Relaxed structures: LuTaO4

A uniaxial stress strained LuTaO4 along [001]. Positive strain is tensile. The atoms and the rest of the lattice relaxed, so that the only stress is the imposed one.

LuTaO4 (C2/c), relaxed in optPBE-vdW (VASP):
{"group": "C2/c", "cell": {"a": 6.987, "b": 10.966, "c": 5.077, "beta": 130.96}, "sites": [["Lu", "4e", 0, 0.1315, 0.75], ["O", "8f", 0.1603, 0.2891, 0.1595], ["O", "8f", 0.2469, 0.4681, 0.7183], ["Ta", "4e", 0, 0.3973, 0.25]]}

LuTaO4 (C2/c), -0.5% uniaxial strain along [001], relaxed in r2SCAN (our DFT code):
{"group": "C2/c", "cell": {"a": 6.907, "b": 10.848, "c": 5.0, "beta": 130.84}, "sites": [["Lu", "4e", 0, 0.1316, 0.75], ["O", "8f", 0.1611, 0.2889, 0.1605], ["O", "8f", 0.2457, 0.4683, 0.7183], ["Ta", "4e", 0, 0.397, 0.25]]}

LuTaO4 (C2/c), -0.5% uniaxial strain along [001], relaxed in PBEsol (our DFT code):
{"group": "C2/c", "cell": {"a": 6.868, "b": 10.802, "c": 4.985, "beta": 130.7}, "sites": [["Lu", "4e", 0, 0.1321, 0.75], ["O", "8f", 0.1608, 0.2881, 0.1598], ["O", "8f", 0.2458, 0.469, 0.7212], ["Ta", "4e", 0, 0.398, 0.25]]}

LuTaO4 (C2/c), -0.5% uniaxial strain along [001], relaxed in optPBE-vdW (VASP):
{"group": "C2/c", "cell": {"a": 6.976, "b": 10.984, "c": 5.052, "beta": 130.76}, "sites": [["Lu", "4e", 0, 0.1317, 0.75], ["O", "8f", 0.1603, 0.2893, 0.1593], ["O", "8f", 0.2465, 0.468, 0.7193], ["Ta", "4e", 0, 0.3975, 0.25]]}

LuTaO4 (C2/c), -0.5% uniaxial strain along [001], relaxed in r2SCAN+rVV10 (our DFT code):
{"group": "C2/c", "cell": {"a": 6.888, "b": 10.795, "c": 4.989, "beta": 130.87}, "sites": [["Lu", "4e", 0, 0.1315, 0.75], ["O", "8f", 0.162, 0.2879, 0.1615], ["O", "8f", 0.2458, 0.4687, 0.719], ["Ta", "4e", 0, 0.3967, 0.25]]}

LuTaO4 (C2/c), -1% uniaxial strain along [001], relaxed in r2SCAN (our DFT code):
{"group": "C2/c", "cell": {"a": 6.897, "b": 10.866, "c": 4.975, "beta": 130.63}, "sites": [["Lu", "4e", 0, 0.1318, 0.75], ["O", "8f", 0.1611, 0.289, 0.1603], ["O", "8f", 0.2454, 0.4682, 0.7192], ["Ta", "4e", 0, 0.3973, 0.25]]}

LuTaO4 (C2/c), -1% uniaxial strain along [001], relaxed in PBEsol (our DFT code):
{"group": "C2/c", "cell": {"a": 6.859, "b": 10.82, "c": 4.96, "beta": 130.51}, "sites": [["Lu", "4e", 0, 0.1323, 0.75], ["O", "8f", 0.1609, 0.2882, 0.1597], ["O", "8f", 0.2455, 0.4689, 0.722], ["Ta", "4e", 0, 0.3982, 0.25]]}

LuTaO4 (C2/c), -1% uniaxial strain along [001], relaxed in optPBE-vdW (VASP):
{"group": "C2/c", "cell": {"a": 6.965, "b": 11.002, "c": 5.026, "beta": 130.56}, "sites": [["Lu", "4e", 0, 0.132, 0.75], ["O", "8f", 0.1603, 0.2894, 0.1592], ["O", "8f", 0.2462, 0.4679, 0.7203], ["Ta", "4e", 0, 0.3978, 0.25]]}

LuTaO4 (C2/c), -1% uniaxial strain along [001], relaxed in r2SCAN+rVV10 (our DFT code):
{"group": "C2/c", "cell": {"a": 6.878, "b": 10.813, "c": 4.964, "beta": 130.67}, "sites": [["Lu", "4e", 0, 0.1317, 0.75], ["O", "8f", 0.162, 0.288, 0.1613], ["O", "8f", 0.2455, 0.4686, 0.7199], ["Ta", "4e", 0, 0.3969, 0.25]]}

LuTaO4 (C2/c), -1.5% uniaxial strain along [001], relaxed in r2SCAN (our DFT code):
{"group": "C2/c", "cell": {"a": 6.887, "b": 10.884, "c": 4.95, "beta": 130.44}, "sites": [["Lu", "4e", 0, 0.132, 0.75], ["O", "8f", 0.1612, 0.2891, 0.1601], ["O", "8f", 0.2451, 0.4681, 0.7201], ["Ta", "4e", 0, 0.3975, 0.25]]}

LuTaO4 (C2/c), -1.5% uniaxial strain along [001], relaxed in PBEsol (our DFT code):
{"group": "C2/c", "cell": {"a": 6.85, "b": 10.839, "c": 4.935, "beta": 130.32}, "sites": [["Lu", "4e", 0, 0.1325, 0.75], ["O", "8f", 0.161, 0.2883, 0.1596], ["O", "8f", 0.2453, 0.4689, 0.7227], ["Ta", "4e", 0, 0.3984, 0.25]]}

LuTaO4 (C2/c), -1.5% uniaxial strain along [001], relaxed in optPBE-vdW (VASP):
{"group": "C2/c", "cell": {"a": 6.956, "b": 11.021, "c": 5.001, "beta": 130.36}, "sites": [["Lu", "4e", 0, 0.1322, 0.75], ["O", "8f", 0.1604, 0.2895, 0.159], ["O", "8f", 0.2459, 0.4678, 0.7212], ["Ta", "4e", 0, 0.398, 0.25]]}

LuTaO4 (C2/c), -1.5% uniaxial strain along [001], relaxed in r2SCAN+rVV10 (our DFT code):
{"group": "C2/c", "cell": {"a": 6.868, "b": 10.831, "c": 4.939, "beta": 130.47}, "sites": [["Lu", "4e", 0, 0.1319, 0.75], ["O", "8f", 0.162, 0.2882, 0.1611], ["O", "8f", 0.2452, 0.4685, 0.7207], ["Ta", "4e", 0, 0.3972, 0.25]]}

LuTaO4 (C2/c), -1.5% uniaxial strain along [001], other dimensions held, relaxed in r2SCAN (our DFT code):
{"group": "C2/c", "cell": {"a": 6.874, "b": 10.831, "c": 4.95, "beta": 130.62}, "sites": [["Lu", "4e", 0, 0.1318, 0.75], ["O", "8f", 0.162, 0.2883, 0.1613], ["O", "8f", 0.2454, 0.4685, 0.7201], ["Ta", "4e", 0, 0.397, 0.25]]}

LuTaO4 (C2/c), -1.5% uniaxial strain along [001], other dimensions held, relaxed in PBEsol (our DFT code):
{"group": "C2/c", "cell": {"a": 6.834, "b": 10.783, "c": 4.935, "beta": 130.47}, "sites": [["Lu", "4e", 0, 0.1322, 0.75], ["O", "8f", 0.1618, 0.2874, 0.1607], ["O", "8f", 0.2456, 0.4692, 0.7227], ["Ta", "4e", 0, 0.3979, 0.25]]}

LuTaO4 (C2/c), -1.5% uniaxial strain along [001], other dimensions held, relaxed in optPBE-vdW (VASP):
{"group": "C2/c", "cell": {"a": 6.942, "b": 10.966, "c": 5.001, "beta": 130.53}, "sites": [["Lu", "4e", 0, 0.132, 0.75], ["O", "8f", 0.1611, 0.2887, 0.16], ["O", "8f", 0.2462, 0.4682, 0.7212], ["Ta", "4e", 0, 0.3976, 0.25]]}

LuTaO4 (C2/c), -1.5% uniaxial strain along [001], other dimensions held, relaxed in r2SCAN+rVV10 (our DFT code):
{"group": "C2/c", "cell": {"a": 6.855, "b": 10.778, "c": 4.939, "beta": 130.65}, "sites": [["Lu", "4e", 0, 0.1316, 0.75], ["O", "8f", 0.163, 0.2873, 0.1625], ["O", "8f", 0.2455, 0.4689, 0.7206], ["Ta", "4e", 0, 0.3966, 0.25]]}
